Relaxed structures: Ti3W

Films of Ti3W with (001) faces were cut to different thicknesses. Each has the bulk's composition, and bare surfaces. Indices refer to the conventional cell of the ordered crystal (Cmcm). On the cubic axes of the simpler crystal in which Ti and W aren't told apart, (001) is of the type {110}. The in-plane lattice was held at the bulk's, and all atoms relaxed.

Ti3W (Cmcm), relaxed in r2SCAN:
{"group": "Cmcm", "cell": {"a": 6.637, "b": 8.995, "c": 4.429}, "sites": [["Ti", "4c", 0, 0.1187, 0.75], ["Ti", "8g", 0.2277, 0.3774, 0.75], ["W", "4c", 0, 0.3637, 0.25]]}

Ti3W (Cmcm), relaxed in PBEsol:
{"group": "Cmcm", "cell": {"a": 6.53, "b": 8.938, "c": 4.392}, "sites": [["Ti", "4c", 0, 0.1163, 0.75], ["Ti", "8g", 0.2293, 0.3743, 0.75], ["W", "4c", 0, 0.3656, 0.25]]}

Ti3W (Cmcm), relaxed in r2SCAN+SOC:
{"group": "Cmcm", "cell": {"a": 6.635, "b": 8.993, "c": 4.429}, "sites": [["Ti", "4c", 0, 0.1192, 0.75], ["Ti", "8g", 0.2286, 0.3773, 0.75], ["W", "4c", 0, 0.3639, 0.25]]}

The (001) surface of Ti3W (Cmcm), 4.4 Å film, relaxed in r2SCAN:
8
Lattice="5.5903 0.0256 0 -1.675 5.3335 0 0 0 15.1962" pbc="T T F"
Ti 0.37 1.947 6.423
Ti 2.173 4.415 6.423
W 3.022 1.902 6.808
Ti -0.703 4.623 6.847
Ti 4.618 0.736 8.349
W 0.894 3.457 8.389
Ti 1.743 0.944 8.773
Ti 3.545 3.412 8.773

The (001) surface of Ti3W (Cmcm), 4.4 Å film, relaxed in PBEsol:
8
Lattice="5.5355 -0.0003 0 -1.6831 5.2735 0 0 0 15.1962" pbc="T T F"
Ti 0.351 1.903 6.406
Ti 2.146 4.36 6.406
W 2.971 1.873 6.827
Ti -0.715 4.566 6.855
Ti 4.567 0.707 8.342
W 0.882 3.4 8.369
Ti 1.706 0.913 8.79
Ti 3.501 3.37 8.79

The (001) surface of Ti3W (Cmcm), 4.4 Å film, relaxed in r2SCAN+SOC:
8
Lattice="5.5879 0.0254 0 -1.6745 5.3312 0 0 0 15.1962" pbc="T T F"
Ti 0.363 1.947 6.422
Ti 2.169 4.419 6.422
W 3.019 1.902 6.81
Ti -0.705 4.623 6.84
Ti 4.619 0.733 8.356
W 0.894 3.454 8.387
Ti 1.745 0.938 8.774
Ti 3.55 3.409 8.774

The (001) surface of Ti3W (Cmcm), 6.6 Å film, relaxed in r2SCAN:
12
Lattice="5.5903 0.0256 0 -1.675 5.3335 0 0 0 17.3924" pbc="T T F"
Ti 0.219 2.118 6.542
Ti 1.965 4.506 6.542
W 2.956 1.95 6.639
Ti -0.848 4.729 6.671
Ti 4.661 0.705 8.696
Ti 1.903 0.814 8.696
Ti 3.718 3.298 8.696
W 0.986 3.389 8.696
Ti -0.848 4.729 10.722
W 2.956 1.95 10.753
Ti 0.219 2.118 10.851
Ti 1.965 4.506 10.851

The (001) surface of Ti3W (Cmcm), 6.6 Å film, relaxed in PBEsol:
12
Lattice="5.5355 -0.0003 0 -1.6831 5.2735 0 0 0 17.3924" pbc="T T F"
Ti 0.173 2.081 6.56
Ti 1.923 4.476 6.56
Ti -0.854 4.667 6.621
W 2.908 1.919 6.655
Ti 4.622 0.667 8.696
Ti 1.886 0.752 8.696
Ti 3.709 3.248 8.696
W 0.981 3.327 8.696
W 2.908 1.919 10.738
Ti 0.173 2.081 10.832
Ti 1.923 4.476 10.832
Ti -0.854 4.667 10.772

The (001) surface of Ti3W (Cmcm), 6.6 Å film, relaxed in r2SCAN+SOC:
12
Lattice="5.5879 0.0254 0 -1.6745 5.3312 0 0 0 17.3924" pbc="T T F"
Ti 0.209 2.112 6.542
Ti 1.965 4.515 6.542
W 2.953 1.95 6.638
Ti -0.84 4.722 6.659
Ti 4.658 0.705 8.696
Ti 1.902 0.807 8.696
Ti 3.723 3.3 8.696
W 0.986 3.387 8.696
Ti -0.84 4.722 10.733
W 2.953 1.95 10.755
Ti 0.209 2.112 10.85
Ti 1.965 4.515 10.85

The (001) surface of Ti3W (Cmcm), 8.8 Å film, relaxed in r2SCAN:
16
Lattice="5.5903 0.0256 0 -1.675 5.3335 0 0 0 19.5886" pbc="T T F"
Ti 0.415 1.979 6.474
Ti 2.156 4.362 6.474
W 3.079 1.86 6.735
Ti -0.64 4.578 6.683
Ti 4.681 0.69 8.43
W 1.017 3.367 8.571
Ti 1.875 0.742 8.75
Ti 3.778 3.347 8.75
Ti 0.137 2.012 10.839
Ti 2.04 4.617 10.839
W 2.899 1.992 11.018
Ti -0.765 4.669 11.159
Ti 4.556 0.782 12.906
W 0.836 3.499 12.854
Ti 1.759 0.997 13.115
Ti 3.5 3.38 13.115

The (001) surface of Ti3W (Cmcm), 8.8 Å film, relaxed in PBEsol:
16
Lattice="5.5355 -0.0003 0 -1.6831 5.2735 0 0 0 19.5886" pbc="T T F"
Ti 0.306 2.023 6.522
Ti 2.018 4.366 6.522
Ti -0.739 4.584 6.642
W 2.99 1.86 6.742
Ti 4.615 0.672 8.477
W 0.995 3.317 8.633
Ti 1.853 0.707 8.751
Ti 3.742 3.293 8.751
Ti 0.111 1.98 10.838
Ti 2 4.566 10.838
W 2.857 1.956 10.955
Ti -0.763 4.601 11.112
W 0.863 3.414 12.846
Ti 4.591 0.689 12.946
Ti 1.834 0.907 13.067
Ti 3.546 3.25 13.067

The (001) surface of Ti3W (Cmcm), 8.8 Å film, relaxed in r2SCAN+SOC:
16
Lattice="5.5879 0.0254 0 -1.6745 5.3312 0 0 0 19.5886" pbc="T T F"
Ti 0.4 1.985 6.473
Ti 2.144 4.372 6.473
W 3.073 1.862 6.727
Ti -0.648 4.581 6.676
Ti 4.68 0.689 8.438
W 1.017 3.365 8.574
Ti 1.879 0.74 8.748
Ti 3.78 3.342 8.748
Ti 0.134 2.015 10.841
Ti 2.035 4.617 10.841
W 2.896 1.992 11.015
Ti -0.766 4.668 11.15
Ti 4.562 0.775 12.913
W 0.84 3.494 12.862
Ti 1.77 0.984 13.115
Ti 3.513 3.371 13.115
